Relaxed structures: Mg3HfNi8

One point defect at a time was put into Mg3HfNi8: Ni-on-Mg antisite (next to 3 Hf, 1 Mg and 12 Ni); Ni vacancy (site 1 of 4); Ni vacancy (site 2 of 4). The perfect cell has 36 atoms. Its lattice was held, and the atoms relaxed.

Mg3HfNi8 (Cm), relaxed in r2SCAN:
{"group": "Cm", "cell": {"a": 8.282, "b": 4.781, "c": 8.286, "beta": 109.46}, "sites": [["Hf", "2a", 0.3801, 0, 0.1408], ["Mg", "2a", 0.0071, 0.5, 0.5209], ["Mg", "2a", 0.3772, 0.5, 0.6316], ["Mg", "2a", 0.4999, 0.5, 0.9998], ["Ni", "2a", 0.1909, 0.5, 0.0729], ["Ni", "2a", 0.1913, 0, 0.5738], ["Ni", "2a", 0.4417, 0, 0.8261], ["Ni", "2a", 0.442, 0.5, 0.3217], ["Ni", "4b", 0.1899, 0.2479, 0.3218], ["Ni", "4b", 0.1922, 0.2495, 0.8261]]}

Mg3HfNi8 (Cm), relaxed in PBEsol:
{"group": "Cm", "cell": {"a": 8.261, "b": 4.769, "c": 8.262, "beta": 109.47}, "sites": [["Hf", "2a", 0.1199, 0.5, 0.8594], ["Mg", "2a", 0.1227, 0, 0.368], ["Mg", "2a", 0.4931, 0, 0.4795], ["Mg", "2a", 0.4999, 0.5, 0.9997], ["Ni", "2a", 0.0581, 0, 0.6786], ["Ni", "2a", 0.0583, 0.5, 0.1737], ["Ni", "2a", 0.3087, 0.5, 0.4263], ["Ni", "2a", 0.309, 0, 0.9269], ["Ni", "4b", 0.3077, 0.2506, 0.1737], ["Ni", "4b", 0.3101, 0.252, 0.6785]]}

A neutral Ni-on-Mg antisite (next to 3 Hf, 1 Mg and 12 Ni) in Mg3HfNi8 (Cm), 36-atom cell, relaxed in r2SCAN:
36
Lattice="0 8.2816 0 7.1721 4.1408 0 -2.3907 -1.3803 -7.8122" pbc="T T T"
Mg 0 2.759 -7.799
Mg 2.39 6.902 -7.799
Ni 4.785 2.763 -7.642
Ni 0.01 0.006 -7.247
Ni 2.378 4.148 -7.249
Ni 4.781 8.267 -7.249
Hf 2.506 1.447 -6.778
Hf 4.782 5.39 -6.777
Hf -0.114 5.587 -6.777
Ni -1.197 -0.691 -5.29
Ni 0.015 1.388 -5.301
Ni -1.19 3.43 -5.311
Ni 3.594 3.448 -5.3
Ni 1.177 3.455 -5.311
Ni 2.375 5.536 -5.311
Ni 1.209 7.601 -5.301
Ni 3.581 7.573 -5.311
Ni 4.783 9.67 -5.3
Mg 2.38 1.374 -3.768
Mg -0.003 5.538 -3.768
Mg 4.795 5.51 -3.768
Ni 0 2.759 -3.34
Ni 4.782 2.761 -3.329
Ni 2.389 6.902 -3.34
Mg 2.392 4.14 -2.871
Mg 4.782 8.283 -2.871
Mg -0.002 -0.001 -2.702
Ni 1.189 2.057 -1.36
Ni 3.589 2.072 -1.364
Ni 0.001 4.134 -1.369
Ni 4.793 4.144 -1.358
Ni 1.187 6.221 -1.36
Ni 3.581 6.215 -1.369
Ni 5.982 6.199 -1.36
Ni 2.376 8.283 -1.36
Ni 5.985 10.361 -1.358

A neutral Ni-on-Mg antisite (next to 3 Hf, 1 Mg and 12 Ni) in Mg3HfNi8 (Cm), 36-atom cell, relaxed in PBEsol:
36
Lattice="0 8.2606 0 7.1539 4.1303 0 -2.3846 -1.3768 -7.7898" pbc="T T T"
Mg 0 2.753 -7.772
Mg 2.384 6.885 -7.772
Ni 4.772 2.755 -7.619
Ni 0.008 0.004 -7.225
Ni 2.375 4.136 -7.227
Ni 4.769 8.249 -7.227
Hf 2.499 1.443 -6.76
Hf 4.77 5.377 -6.759
Hf -0.112 5.573 -6.759
Ni -1.194 -0.69 -5.279
Ni 0.015 1.384 -5.288
Ni -1.188 3.421 -5.298
Ni 1.174 3.447 -5.297
Ni 3.584 3.439 -5.289
Ni 2.369 5.521 -5.298
Ni 1.206 7.581 -5.288
Ni 3.572 7.554 -5.297
Ni 4.77 9.645 -5.289
Mg 2.374 1.37 -3.76
Mg -0.003 5.524 -3.76
Mg 4.783 5.496 -3.76
Ni 0 2.753 -3.33
Ni 4.769 2.753 -3.321
Ni 2.384 6.884 -3.33
Mg 2.386 4.13 -2.861
Mg 4.77 8.262 -2.861
Mg -0.002 -0.001 -2.694
Ni 1.185 2.052 -1.353
Ni 3.58 2.067 -1.359
Ni 0.001 4.124 -1.363
Ni 4.782 4.132 -1.352
Ni 1.186 6.207 -1.354
Ni 3.572 6.2 -1.363
Ni 5.969 6.184 -1.354
Ni 2.37 8.26 -1.353
Ni 5.969 10.336 -1.352

A neutral Ni vacancy (site 1 of 4) in Mg3HfNi8 (Cm), 36-atom cell, relaxed in r2SCAN:
35
Lattice="0 8.2816 0 7.1721 4.1408 0 -2.3907 -1.3803 -7.8122" pbc="T T T"
Mg -2.389 -1.379 -7.807
Ni 2.38 4.159 -7.243
Ni 4.791 8.263 -7.243
Hf 2.416 1.395 -6.712
Hf 0 5.493 -6.703
Hf 4.757 5.535 -6.703
Ni -1.188 -0.686 -5.352
Ni 0.002 1.36 -5.378
Ni 1.179 7.603 -5.378
Ni -1.181 3.43 -5.288
Ni 1.185 3.434 -5.306
Ni 3.601 3.448 -5.312
Ni 2.38 5.544 -5.288
Ni 3.566 7.591 -5.306
Ni 4.787 9.676 -5.312
Mg 2.394 1.382 -3.744
Mg -0.001 5.517 -3.74
Mg 4.777 5.522 -3.74
Ni 0.02 2.722 -3.33
Ni 4.781 2.761 -3.331
Ni 2.368 6.938 -3.33
Mg -0.007 -0.004 -2.872
Mg 2.392 4.147 -2.876
Mg 4.787 8.279 -2.876
Ni 0.015 4.126 -1.368
Ni 3.58 6.231 -1.368
Ni 1.22 2.056 -1.293
Ni 3.572 2.062 -1.324
Ni 4.771 4.135 -1.345
Ni 1.195 6.229 -1.349
Ni 5.992 6.202 -1.349
Ni 2.391 8.31 -1.293
Ni 5.967 10.346 -1.345
Mg 2.391 4.139 -0.001
Mg 4.78 8.283 -0.001

A neutral Ni vacancy (site 1 of 4) in Mg3HfNi8 (Cm), 36-atom cell, relaxed in PBEsol:
35
Lattice="0 8.2606 0 7.1539 4.1303 0 -2.3846 -1.3768 -7.7898" pbc="T T T"
Mg -2.378 -1.373 -7.78
Mg 0.001 2.747 -7.785
Mg 2.379 6.888 -7.785
Ni 2.374 4.148 -7.22
Ni 4.779 8.242 -7.22
Hf 2.412 1.393 -6.693
Hf 0 5.476 -6.686
Hf 4.742 5.523 -6.686
Ni 0.002 1.357 -5.371
Ni 1.176 7.584 -5.371
Ni -1.184 -0.684 -5.347
Ni -1.179 3.422 -5.274
Ni 1.183 3.425 -5.292
Ni 3.592 3.441 -5.298
Ni 2.374 5.529 -5.274
Ni 3.557 7.573 -5.292
Ni 4.776 9.651 -5.298
Mg 2.389 1.379 -3.732
Mg -0.001 5.503 -3.733
Mg 4.765 5.508 -3.733
Ni 0.021 2.712 -3.321
Ni 4.77 2.754 -3.323
Ni 2.36 6.923 -3.321
Mg -0.007 -0.004 -2.865
Mg 2.386 4.136 -2.864
Mg 4.775 8.258 -2.864
Ni 0.013 4.116 -1.362
Ni 3.571 6.214 -1.362
Ni 1.215 2.052 -1.285
Ni 3.565 2.058 -1.313
Ni 4.76 4.125 -1.34
Ni 1.193 6.212 -1.344
Ni 5.976 6.187 -1.344
Ni 2.385 8.286 -1.285
Ni 5.952 10.321 -1.34

A neutral Ni vacancy (site 2 of 4) in Mg3HfNi8 (Cm), 36-atom cell, relaxed in r2SCAN:
35
Lattice="0 8.2816 0 7.1721 4.1408 0 -2.3907 -1.3803 -7.8122" pbc="T T T"
Ni 2.377 4.157 -7.244
Ni 0.007 8.262 -7.244
Ni 4.787 8.285 -7.243
Hf 2.394 1.39 -6.708
Hf -0.014 5.513 -6.686
Hf 4.792 5.519 -6.708
Ni 0.021 1.385 -5.306
Ni -1.198 3.428 -5.287
Ni 1.177 3.465 -5.292
Ni 3.601 3.466 -5.306
Ni 2.392 5.554 -5.299
Ni -1.192 7.569 -5.292
Ni 1.225 7.576 -5.299
Ni 3.56 7.577 -5.32
Ni 4.76 9.671 -5.287
Mg 0.001 5.521 -3.737
Mg 4.78 5.522 -3.749
Mg 2.391 9.66 -3.749
Ni 0.006 2.748 -3.33
Ni 4.773 2.772 -3.33
Mg -0.013 0.008 -2.873
Mg 2.392 4.126 -2.873
Mg 4.792 8.288 -2.877
Ni 1.194 2.058 -1.356
Ni 0.012 4.14 -1.368
Ni 4.77 4.146 -1.356
Ni 3.562 6.225 -1.364
Ni 5.97 6.224 -1.365
Ni 2.391 8.254 -1.364
Ni 3.593 10.339 -1.365
Ni 5.982 10.362 -1.368
Ni 1.215 6.223 -1.344
Mg 2.393 4.136 -0.003
Mg 7.169 4.145 -0.003
Mg 4.783 8.282 -0.007

A neutral Ni vacancy (site 2 of 4) in Mg3HfNi8 (Cm), 36-atom cell, relaxed in PBEsol:
35
Lattice="0 8.2606 0 7.1539 4.1303 0 -2.3846 -1.3768 -7.7898" pbc="T T T"
Mg 0.001 2.75 -7.788
Mg 4.767 2.757 -7.788
Ni 2.371 4.147 -7.222
Ni 0.008 8.24 -7.222
Ni 4.774 8.264 -7.221
Hf 2.388 1.386 -6.69
Hf -0.012 5.5 -6.672
Hf 4.778 5.505 -6.69
Ni 0.019 1.382 -5.293
Ni -1.194 3.421 -5.276
Ni 1.175 3.455 -5.28
Ni 3.591 3.456 -5.293
Ni 2.386 5.538 -5.283
Ni -1.189 7.551 -5.28
Ni 1.22 7.558 -5.283
Ni 3.552 7.558 -5.303
Ni 4.75 9.646 -5.276
Mg 0.002 5.508 -3.73
Mg 4.767 5.509 -3.741
Mg 2.385 9.634 -3.741
Ni 0.006 2.741 -3.321
Ni 4.762 2.765 -3.321
Mg -0.01 0.007 -2.863
Mg 2.385 4.118 -2.863
Mg 4.778 8.265 -2.867
Ni 1.191 2.054 -1.35
Ni 0.011 4.129 -1.362
Ni 4.759 4.134 -1.35
Ni 3.554 6.209 -1.361
Ni 5.956 6.208 -1.359
Ni 2.385 8.234 -1.361
Ni 3.585 10.314 -1.359
Ni 5.966 10.336 -1.362
Ni 1.212 6.207 -1.342
Mg 4.771 8.261 -0.002
